Computed properties of CoAuGeSi (Pmn21)

The starting structure is that of PtGe (Pnma), with Pt replaced by equal parts of Co and Au and half of the Ge replaced by Si in one ordered arrangement.

Method
GPAW relaxed the cell in PBEsol, with GPAW's PBE PAW data sets, plane waves to 650 eV, Gaussian smearing of 0.1 eV. A copy was also relaxed with the machine-learned potential MACE-MPA-0.

Computing times, on virtual CPUs of a shared server
Method | k-points | One run
PBEsol (GPAW) | 11×8×7 | 1.8 min on 6 CPUs
MACE-MPA-0 | n/a | under 1 s on 1 CPU
One run is the wall time to compute the 8-atom cell from scratch, at fixed geometry with those k-points, plus any analysis of its bands, orbitals and charges, which differs between methods.

The density of states is a broadened average over interpolated bands, and can be 20% or more from the value at the Fermi level itself. The properties listed below are for a state with no moment on Co.

Properties
Property | PBEsol | MACE-MPA-0
Formation energy (eV/atom) | −0.114 | −0.042
Volume per atom (Å³) | 14.63 | 15.03
Bulk modulus (GPa) | n/a | 121
Density of states at E_F (states/eV per atom) | 0.38 | n/a

It has no band gap in PBEsol.

Stability
At 0 K, MACE-MPA-0 finds it unstable, with imaginary vibration in a supercell of 64 atoms (down to 44i cm⁻¹).

Structure
The crystal is orthorhombic (Pmn21). Its primitive cell in JSON:
{"lattice_angstrom": [[3.5698, 0.0, 0.0], [0.0, 5.4828, 0.0], [0.0, 0.0, 5.9803]], "species": ["Si", "Si", "Co", "Co", "Ge", "Ge", "Au", "Au"], "fractional": [[0.5, 0.5568, 0.584], [0.0, 0.4432, 0.084], [0.5, 0.7351, 0.1939], [0.0, 0.2649, 0.6939], [0.0, 0.9058, 0.4055], [0.5, 0.0942, 0.9055], [0.0, 0.7611, 0.8167], [0.5, 0.2389, 0.3167]]}